Relaxed structures: LaP

Biaxial strain was applied to LaP in the (001) plane. Positive strain is tensile. The atoms and the rest of the lattice relaxed, so that the only stress is the imposed one.

LaP (Fm-3m), unstable to distortion according to a learned potential, relaxed in RPBE (SIESTA):
{"group": "Fm-3m", "cell": {"a": 6.107}, "sites": [["La", "4a", 0, 0, 0], ["P", "4b", 0, 0, 0.5]]}

LaP (Fm-3m), -2.4% biaxial strain in the (001) plane, relaxed in PBE (Quantum ESPRESSO):
{"group": "I4/mmm", "cell": {"a": 4.178, "c": 6.104}, "sites": [["La", "2a", 0, 0, 0], ["P", "2b", 0, 0, 0.5]]}

LaP (Fm-3m), -2.4% biaxial strain in the (001) plane, relaxed in PBEsol (GPAW):
{"group": "I4/mmm", "cell": {"a": 4.128, "c": 6.023}, "sites": [["La", "2a", 0, 0, 0], ["P", "2b", 0, 0, 0.5]]}

LaP (Fm-3m), -2.4% biaxial strain in the (001) plane, relaxed in r2SCAN (GPAW):
{"group": "I4/mmm", "cell": {"a": 4.191, "c": 6.125}, "sites": [["La", "2a", 0, 0, 0], ["P", "2b", 0, 0, 0.5]]}

LaP (Fm-3m), -2.4% biaxial strain in the (001) plane, relaxed in RPBE (SIESTA):
{"group": "I4/mmm", "cell": {"a": 4.214, "c": 6.163}, "sites": [["La", "2a", 0, 0, 0], ["P", "2b", 0, 0, 0.5]]}

LaP (Fm-3m), -1.2% biaxial strain in the (001) plane, relaxed in PBE (Quantum ESPRESSO):
{"group": "I4/mmm", "cell": {"a": 4.229, "c": 6.078}, "sites": [["La", "2a", 0, 0, 0], ["P", "2b", 0, 0, 0.5]]}

LaP (Fm-3m), -1.2% biaxial strain in the (001) plane, relaxed in PBEsol (GPAW):
{"group": "I4/mmm", "cell": {"a": 4.179, "c": 6.003}, "sites": [["La", "2a", 0, 0, 0], ["P", "2b", 0, 0, 0.5]]}

LaP (Fm-3m), -1.2% biaxial strain in the (001) plane, relaxed in r2SCAN (GPAW):
{"group": "I4/mmm", "cell": {"a": 4.243, "c": 6.099}, "sites": [["La", "2a", 0, 0, 0], ["P", "2b", 0, 0, 0.5]]}

LaP (Fm-3m), -1.2% biaxial strain in the (001) plane, relaxed in RPBE (SIESTA):
{"group": "I4/mmm", "cell": {"a": 4.266, "c": 6.135}, "sites": [["La", "2a", 0, 0, 0], ["P", "2b", 0, 0, 0.5]]}

LaP (Fm-3m), +1.2% biaxial strain in the (001) plane, relaxed in PBE (Quantum ESPRESSO):
{"group": "I4/mmm", "cell": {"a": 4.332, "c": 6.029}, "sites": [["La", "2a", 0, 0, 0], ["P", "2b", 0, 0, 0.5]]}

LaP (Fm-3m), +1.2% biaxial strain in the (001) plane, relaxed in PBEsol (GPAW):
{"group": "I4/mmm", "cell": {"a": 4.281, "c": 5.961}, "sites": [["La", "2a", 0, 0, 0], ["P", "2b", 0, 0, 0.5]]}

LaP (Fm-3m), +1.2% biaxial strain in the (001) plane, relaxed in r2SCAN (GPAW):
{"group": "I4/mmm", "cell": {"a": 4.346, "c": 6.047}, "sites": [["La", "2a", 0, 0, 0], ["P", "2b", 0, 0, 0.5]]}

LaP (Fm-3m), +1.2% biaxial strain in the (001) plane, relaxed in RPBE (SIESTA):
{"group": "I4/mmm", "cell": {"a": 4.37, "c": 6.083}, "sites": [["La", "2a", 0, 0, 0], ["P", "2b", 0, 0, 0.5]]}

LaP (Fm-3m), +2.4% biaxial strain in the (001) plane, relaxed in PBE (Quantum ESPRESSO):
{"group": "I4/mmm", "cell": {"a": 4.383, "c": 6.005}, "sites": [["La", "2a", 0, 0, 0], ["P", "2b", 0, 0, 0.5]]}

LaP (Fm-3m), +2.4% biaxial strain in the (001) plane, relaxed in PBEsol (GPAW):
{"group": "I4/mmm", "cell": {"a": 4.331, "c": 5.941}, "sites": [["La", "2a", 0, 0, 0], ["P", "2b", 0, 0, 0.5]]}

LaP (Fm-3m), +2.4% biaxial strain in the (001) plane, relaxed in r2SCAN (GPAW):
{"group": "I4/mmm", "cell": {"a": 4.397, "c": 6.022}, "sites": [["La", "2a", 0, 0, 0], ["P", "2b", 0, 0, 0.5]]}

LaP (Fm-3m), +2.4% biaxial strain in the (001) plane, relaxed in RPBE (SIESTA):
{"group": "I4/mmm", "cell": {"a": 4.421, "c": 6.06}, "sites": [["La", "2a", 0, 0, 0], ["P", "2b", 0, 0, 0.5]]}

LaP (Fm-3m), +2.4% biaxial strain in the (001) plane, other dimensions held, relaxed in PBE (Quantum ESPRESSO):
{"group": "I4/mmm", "cell": {"a": 4.383, "c": 6.053}, "sites": [["La", "2a", 0, 0, 0], ["P", "2b", 0, 0, 0.5]]}

LaP (Fm-3m), +2.4% biaxial strain in the (001) plane, other dimensions held, relaxed in PBEsol (GPAW):
{"group": "I4/mmm", "cell": {"a": 4.331, "c": 5.982}, "sites": [["La", "2a", 0, 0, 0], ["P", "2b", 0, 0, 0.5]]}

LaP (Fm-3m), +2.4% biaxial strain in the (001) plane, other dimensions held, relaxed in r2SCAN (GPAW):
{"group": "I4/mmm", "cell": {"a": 4.397, "c": 6.073}, "sites": [["La", "2a", 0, 0, 0], ["P", "2b", 0, 0, 0.5]]}

LaP (Fm-3m), +2.4% biaxial strain in the (001) plane, other dimensions held, relaxed in RPBE (SIESTA):
{"group": "I4/mmm", "cell": {"a": 4.421, "c": 6.106}, "sites": [["La", "2a", 0, 0, 0], ["P", "2b", 0, 0, 0.5]]}
